Relaxed structures: InP

In InP, one In atom in 18 was replaced by Na or Ir. All runs used one cell of 36 atoms, in which the atoms and the lattice relaxed.

Na substituting for In in InP (P63mc), 1 in 18, spin-polarized, relaxed in r2SCAN:
{"group": "R3m", "cell": {"a": 12.532, "c": 20.618}, "sites": [["In", "3a", 0, 0, 0.2226], ["In", "3a", 0, 0, 0.556], ["In", "9b", 0.2182, 0.1091, 0.0571], ["In", "9b", 0.2207, 0.4414, 0.3876], ["In", "9b", 0.222, 0.444, 0.0557], ["In", "18c", 0.001, 0.3337, 0.5559], ["Na", "3a", 0, 0, 0.886], ["P", "3a", 0, 0, 0.0164], ["P", "3a", 0, 0, 0.3476], ["P", "3a", 0, 0, 0.6808], ["P", "9b", 0.2152, 0.4304, 0.5099], ["P", "9b", 0.2219, 0.4439, 0.8487], ["P", "9b", 0.2222, 0.4443, 0.1805], ["P", "18c", 0.002, 0.3352, 0.6802]]}

Na substituting for In in InP (P63mc), 1 in 18, spin-polarized, relaxed in PBEsol:
{"group": "R3m", "cell": {"a": 12.454, "c": 20.547}, "sites": [["In", "3a", 0, 0, 0.223], ["In", "3a", 0, 0, 0.5562], ["In", "9b", 0.2168, 0.1084, 0.0576], ["In", "9b", 0.2203, 0.4406, 0.3875], ["In", "9b", 0.222, 0.444, 0.0558], ["In", "18c", 0.0013, 0.3342, 0.5562], ["Na", "3a", 0, 0, 0.8848], ["P", "3a", 0, 0, 0.0144], ["P", "3a", 0, 0, 0.3478], ["P", "3a", 0, 0, 0.6809], ["P", "9b", 0.2151, 0.4303, 0.5094], ["P", "9b", 0.222, 0.4439, 0.8487], ["P", "9b", 0.2221, 0.4442, 0.1806], ["P", "18c", 0.0027, 0.3357, 0.6802]]}

Na substituting for In in InP (P63mc), 1 in 18, spin-polarized, relaxed in r2SCAN+rVV10:
{"group": "R3m", "cell": {"a": 12.483, "c": 20.549}, "sites": [["In", "3a", 0, 0, 0.2227], ["In", "3a", 0, 0, 0.5559], ["In", "9b", 0.218, 0.109, 0.0571], ["In", "9b", 0.2208, 0.4415, 0.3876], ["In", "9b", 0.222, 0.4439, 0.0558], ["In", "18c", 0.0011, 0.3339, 0.556], ["Na", "3a", 0, 0, 0.8856], ["P", "3a", 0, 0, 0.0157], ["P", "3a", 0, 0, 0.3477], ["P", "3a", 0, 0, 0.6807], ["P", "9b", 0.2155, 0.431, 0.5099], ["P", "9b", 0.222, 0.444, 0.8486], ["P", "9b", 0.2221, 0.4442, 0.1806], ["P", "18c", 0.002, 0.3352, 0.6803]]}

Ir substituting for In in InP (P63mc), 1 in 18, spin-polarized, relaxed in r2SCAN:
{"group": "R3m", "cell": {"a": 12.437, "c": 20.425}, "sites": [["In", "3a", 0, 0, 0.2229], ["In", "3a", 0, 0, 0.5552], ["In", "9b", 0.218, 0.109, 0.0532], ["In", "9b", 0.2198, 0.1099, 0.7248], ["In", "9b", 0.222, 0.444, 0.0556], ["In", "18c", 0.0001, 0.3306, 0.8888], ["Ir", "3a", 0, 0, 0.8869], ["P", "3a", 0, 0, 0.0001], ["P", "3a", 0, 0, 0.3473], ["P", "3a", 0, 0, 0.6798], ["P", "9b", 0.2008, 0.1004, 0.8517], ["P", "9b", 0.2214, 0.1107, 0.1789], ["P", "9b", 0.222, 0.4441, 0.1806], ["P", "18c", 0.001, 0.3339, 0.3475]]}

Ir substituting for In in InP (P63mc), 1 in 18, spin-polarized, relaxed in PBEsol:
{"group": "R3m", "cell": {"a": 12.377, "c": 20.312}, "sites": [["In", "3a", 0, 0, 0.223], ["In", "3a", 0, 0, 0.5553], ["In", "9b", 0.2175, 0.1087, 0.0533], ["In", "9b", 0.2201, 0.11, 0.725], ["In", "9b", 0.2219, 0.4439, 0.0555], ["In", "18c", 0.0029, 0.336, 0.5553], ["Ir", "3a", 0, 0, 0.8867], ["P", "3a", 0, 0, 0.3474], ["P", "3a", 0, 0, 0.6802], ["P", "3a", 0, 0, 0.9995], ["P", "9b", 0.2007, 0.1003, 0.8519], ["P", "9b", 0.2216, 0.1108, 0.179], ["P", "9b", 0.2221, 0.4442, 0.1806], ["P", "18c", 0.001, 0.334, 0.3475]]}

Ir substituting for In in InP (P63mc), 1 in 18, spin-polarized, relaxed in r2SCAN+rVV10:
{"group": "R3m", "cell": {"a": 12.388, "c": 20.357}, "sites": [["In", "3a", 0, 0, 0.223], ["In", "3a", 0, 0, 0.5553], ["In", "9b", 0.2178, 0.1089, 0.0533], ["In", "9b", 0.2199, 0.1099, 0.7249], ["In", "9b", 0.222, 0.444, 0.0556], ["In", "18c", 0.0027, 0.3361, 0.5555], ["Ir", "3a", 0, 0, 0.8869], ["P", "3a", 0, 0, 0.0001], ["P", "3a", 0, 0, 0.3473], ["P", "3a", 0, 0, 0.6799], ["P", "9b", 0.2012, 0.1006, 0.8517], ["P", "9b", 0.2215, 0.1107, 0.1789], ["P", "9b", 0.2221, 0.4441, 0.1805], ["P", "18c", 0.0011, 0.334, 0.3475]]}
